Computed properties of SnSi3O8 (P-4m2)

This crystal was derived from GeSi3O8 (P-4m2; itself made from SiO2 by substitution) by replacing Ge by Sn.

How was it computed?
r2SCAN: meta-GGA DFT (VASP), gave the structure
PBE0@PBE: hybrid DFT (GPAW), at the r2SCAN geometry
PBEsol: plane-wave DFT (ABINIT), relaxed for itself
SevenNet-0: machine-learned potential, relaxed for itself

Computing times, on virtual CPUs of a shared server
Method | k-points | One run
r2SCAN (VASP) | 5×5×4 | not given
r2SCAN (GPAW) | 5×5×4 | 8.1 min on 8 CPUs
PBEsol (ABINIT) | 5×5×4 | not given
LAK (VASP) | 5×5×4 | not given
PBE0@PBE (GPAW) | 3×3×2 | 1.7 min on 4 CPUs
SevenNet-0 | n/a | under 1 s on 1 CPU
One run is the wall time to compute the 12-atom cell from scratch, at fixed geometry with those k-points, plus any analysis of its bands, orbitals and charges, which differs between methods.

A machine-learned potential finds that this structure, once disturbed, distorts and gains at least 62 meV per atom.

Where are the atoms?
Tetragonal, P-4m2 (No. 115), with a = 5.414 Å, c = 7.928 Å
O 4j (0.251, 0, 0.389), 4k (1/2, 0.237, 0.157)
Si 1d (0, 0, 1/2), 2g (1/2, 0, 0.277)
Sn 1b (1/2, 1/2, 0)

Si has 4 O at 1.60 to 1.62 Å; Sn has 4 O at 1.89 Å.

What does the calculation predict?
Band gap (eV): r2SCAN gives 4.30, PBE0@PBE gives 6.30, PBEsol gives 3.54
Formation energy (eV/atom): r2SCAN gives −2.581, PBEsol gives −2.397, SevenNet-0 gives −2.410
Volume per atom (Å³): r2SCAN gives 19.36, PBEsol gives 19.49, SevenNet-0 gives 19.83
Harmonic-mean electron mass (m_e): r2SCAN gives 0.750

In r2SCAN the gap is nearly direct; the valence edge is mainly O p; the conduction edge is mainly Sn s and O s.

What is known of its stability?
At 0 K, SevenNet-0 finds it unstable, with imaginary vibration at the zone centre (down to 132i cm⁻¹).